Orthorhombic Ru2Ni3Al3Si2 from first principles

Ru2Ni3Al3Si2 was modelled from Ru2Ni3Al5 (Cmmm; itself made from NiAl by substitution) by replacing 40% of the Al by Si in an ordered pattern.

Method
The geometry is from r2SCAN (our DFT code, 500 eV cutoff) under symmetry constraints. Values from the machine-learned potential MACE-MPA-0 follow a separate relaxation.

Computing times, on virtual CPUs of a shared AMD EPYC server
Method | k-points | One run
r2SCAN (our DFT code) | 10×7×7 | 2.1 min on 1 CPU
revTPSS (VASP) | 10×7×7 | not given
MACE-MPA-0 | n/a | under 1 s on 1 CPU
One run is the wall time to compute the 10-atom cell from scratch, at fixed geometry with those k-points, plus any analysis of its bands, orbitals and charges, which differs between methods.

The properties listed below are for a state with no moment on Ni. The density of states is a broadened average over interpolated bands, and can be 20% or more from the value at the Fermi level itself.

Structure
The crystal is orthorhombic (Amm2). Its primitive cell in JSON:
{"lattice_angstrom": [[0.0, 0.0, -2.9225], [-4.0409, 0.0, 0.0], [-2.0205, 10.142, 0.0]], "species": ["Al", "Al", "Al", "Si", "Si", "Ni", "Ni", "Ni", "Ru", "Ru"], "fractional": [[0.5, 0.0946, 0.8108], [0.5, 0.5016, 0.9969], [0.5, 0.302, 0.3961], [0.5, 0.902, 0.196], [0.5, 0.6999, 0.6002], [0.0, 0.6042, 0.7917], [0.0, 0.9912, 0.0176], [0.0, 0.4017, 0.1966], [0.0, 0.8048, 0.3904], [0.0, 0.1981, 0.6038]]}

Stability
At 0 K, PBEsol in our DFT code finds no imaginary vibration at the zone centre.

Properties
Property | Method and value
Formation energy (eV/atom) | r2SCAN gives −0.659, MACE-MPA-0 gives −0.633
Volume per atom (Å³) | r2SCAN gives 11.98, MACE-MPA-0 gives 12.24
Bulk modulus (GPa) | r2SCAN gives 210, MACE-MPA-0 gives 206
Density of states within 0.4 eV of E_F (states/eV per atom) | r2SCAN gives 0.31

It has no band gap in r2SCAN, and the states at the Fermi level are mainly Ni d and Ru d.